Computed properties of GeZr2C3 (P3m1)

GeZr2C3 was built from TiSi2C3 (P3m1; itself made from SiC by substitution) by replacing Ti by Ge, then replacing Si by Zr.

How was it computed?
The geometry is from r2SCAN (our DFT code, 500 eV cutoff) under symmetry constraints. Single-point runs followed with the hybrid HSE06 (our DFT code). Values from PBEsol (our DFT code) follow a separate relaxation.

Computing times, on virtual CPUs of a shared AMD EPYC server
Method | k-points | One run
r2SCAN (our DFT code) | 8×8×2 | 32 s on 1 CPU
PBEsol (our DFT code) | 8×8×2 | 19 s on 1 CPU
GLLB-SC (GPAW) | 8×8×2 | not given
r2SCAN-L (VASP) | 8×8×2 | not given
B3PW91 (VASP) | 5×5×1 | not given
HSE06 (our DFT code) | 5×5×1 | 49 s on 1 CPU
One run is the wall time to compute the 12-atom cell from scratch, at fixed geometry with those k-points, plus any analysis of its bands, orbitals and charges, which differs between methods.

The formation energy's elemental references include diamond-cubic C.

What does the calculation predict?
Method | Band gap (eV) | Formation energy (eV/atom) | Volume per atom (Å³) | Bulk modulus (GPa)
r2SCAN | 0.89 | −0.090 | 15.04 | n/a
HSE06 | 1.26 | n/a | n/a | n/a
PBEsol | 0.53 | 0.070 | 14.75 | 151

In r2SCAN the gap is indirect; the conduction edge is mainly Zr d. The hybrid B3PW91 in the program VASP disagrees on the band gap, giving 1.71 eV.

What is known of its stability?
At 0 K, r2SCAN finds no imaginary vibration at the zone centre, though the machine-learned potential MACE-MPA-0 finds it unstable against strain.

Where are the atoms?
data_GeZr2C3
_symmetry_space_group_name_H-M 'P3m1'
_symmetry_Int_Tables_number 156
_cell_length_a 3.474
_cell_length_b 3.474
_cell_length_c 17.263
_cell_angle_alpha 90
_cell_angle_beta 90
_cell_angle_gamma 120
loop_
_atom_site_label
_atom_site_fract_x
_atom_site_fract_y
_atom_site_fract_z
C1 0 0 0.8588
C2 0 0 0.3844
C3 0.3333 0.6667 0.7082
C4 0.6667 0.3333 0.2093
C5 0.6667 0.3333 0.5568
C6 0.3333 0.6667 0.0336
Zr1 0.6667 0.3333 0.3375
Zr2 0.3333 0.6667 0.1619
Zr3 0 0 0.5116
Zr4 0 0 0.9884
Ge1 0.3333 0.6667 0.8239
Ge2 0.6667 0.3333 0.6717